ZrRu4Zn2Ge (P4/mmm)

ZrRu4Zn2Ge was built from HfRu4Zn2Ge (P4/mmm) by replacing Hf by Zr.

The geometry is from r2SCAN (our DFT code, 500 eV cutoff) under symmetry constraints. Values from the hybrid HSE06 (our DFT code) and PBEsol (our DFT code) follow a separate relaxation.

Computing times, on virtual CPUs of a shared AMD EPYC server
Method | k-points | One run
r2SCAN (our DFT code) | 8×8×6 | 56 s on 1 CPU
PBEsol (our DFT code) | 8×8×6 | 41 s on 1 CPU
r2SCAN-L (VASP) | 8×8×6 | not given
rSCAN (VASP) | 8×8×6 | not given
HSE06 (our DFT code) | 7×7×5 | 47 s on 4 CPUs
HSEsol (our DFT code) | 7×7×5 | 45 s on 4 CPUs
PBEsol+DMFT (w2dynamics) | 10×10×6 | not given
One run is the wall time to compute the 8-atom cell from scratch, at fixed geometry with those k-points, plus any analysis of its bands, orbitals and charges, which differs between methods. DMFT's k-points and times are for primitive cells, which can have fewer atoms, and one run covers its bands and all the iterations of its loop.

The resistivity is only the part that phonons cause in a perfect, ordered crystal, by the Boltzmann equation with harmonic phonons and no thermal expansion. In tests, half of 74 compounds measured 1.1 to 2 times r2SCAN's value, or 1.2 to 2.1 times PBEsol's, in part from their defects. A quarter measured more, carbides often several times as much, and a few about a third less than was computed. The mean over directions is the inverse of the mean conductivity, and is near a polycrystal's value. HSE06 tends to make a metal's bands too wide and its moments too large, so a GGA is often nearer to measurement. The density of states is a broadened average over interpolated bands, and can be 20% or more from the value at the Fermi level itself.

Property | Method and value
Formation energy (eV/atom) | r2SCAN gives −0.292, HSE06 gives −0.376, PBEsol gives −0.260
Volume per atom (Å³) | r2SCAN gives 14.34, HSE06 gives 14.25, PBEsol gives 14.12
Resistivity from phonons at 300 K (mean over directions), in μΩ cm | r2SCAN gives 24.2, PBEsol gives 23.1
Bulk modulus (GPa) | PBEsol gives 214
Density of states at E_F (states/eV per atom) | r2SCAN gives 0.90, HSE06 gives 0.64, PBEsol gives 0.96
Shear modulus (GPa) | PBEsol gives 93

It has no band gap in r2SCAN, and the states at the Fermi level are mainly Ru d. It has none in HSE06 or HSEsol either. Dynamical mean-field theory (PBEsol+DMFT in w2dynamics; U = 4.7 eV and J = 0.62 eV on Ru d) describes the paramagnet at 600 K. Such results depend on U and J. The paramagnet is a Fermi liquid. It has a mass enhancement of 1.2 and no large unscreened d moment.

At 0 K, r2SCAN finds no imaginary vibration in a supercell of 144 atoms.

The crystal is tetragonal (P4/mmm). Its primitive cell in POSCAR format:
ZrRu4Zn2Ge
1.0
4.3077 0 0
0 4.3077 0
0 0 6.1808
Zn Ge Ru Zr
2 1 4 1
Direct
0 0 0.5
0.5 0.5 0
0.5 0.5 0.5
0 0.5 0.2701
0 0.5 0.7299
0.5 0 0.2701
0.5 0 0.7299
0 0 0